Computed properties of NbNi9Zn2 (P4/mmm)

NbNi9Zn2 was built from NbNi9Al2 (P4/mmm) by replacing Al by Zn.

How was it computed?
PBEsol: plane-wave DFT (VASP), gave the structure
PET-OMat-S: machine-learned potential, relaxed for itself
rSCAN: meta-GGA DFT (VASP), at the PBEsol geometry

Computing times, on virtual CPUs of a shared server
Method | k-points | One run
PBEsol (VASP) | 9×9×3 | 4.4 min on 2 CPUs
rSCAN (VASP) | 9×9×3 | 7.4 min on 8 CPUs
PET-OMat-S | n/a | under 1 s on 1 CPU
One run is the wall time to compute the 12-atom cell from scratch, at fixed geometry with those k-points, plus any analysis of its bands, orbitals and charges, which differs between methods.

The density of states is a broadened average over interpolated bands, and can be 20% or more from the value at the Fermi level itself. The orbitals' densities at the program's own Fermi level add up to more than the PBEsol density of states. Two such values in three are over 10% too low, and some by half. Bulk NbNi9Zn2 was computed with parallel spins. At its relaxed geometry under PBEsol, one antiparallel start ends about 25 meV per magnetic atom higher, and no other order was tried.

Where are the atoms?
The crystal is tetragonal (P4/mmm). Its primitive cell in POSCAR format:
NbNi9Zn2
1.0
3.5726 0 0
0 0 -3.5726
0 10.5593 0
Zn Ni Nb
2 9 1
Direct
0 0 0.3379
0 0 0.6621
0.5 0.5 0
0.5 0.5 0.3355
0.5 0.5 0.6645
0.5 0 0.1708
0.5 0 0.5
0.5 0 0.8292
0 0.5 0.1708
0 0.5 0.5
0 0.5 0.8292
0 0 0

What does the calculation predict?
Property | PBEsol | PET-OMat-S | rSCAN
Formation energy (eV/atom) | −0.217 | −0.196 | n/a
Spin moment per atom (μB) | 0.16 | n/a | 0.18
Volume per atom (Å³) | 11.23 | 11.70 | n/a
Bulk modulus (GPa) | n/a | 181 | n/a
Density of states within 0.4 eV of E_F (states/eV per atom) | 0.83 | n/a | 0.65

It has no band gap in PBEsol, and the states at the Fermi level are mainly Ni d.

What is known of its stability?
At 0 K, PET-OMat-S finds no imaginary vibration in a supercell of 48 atoms.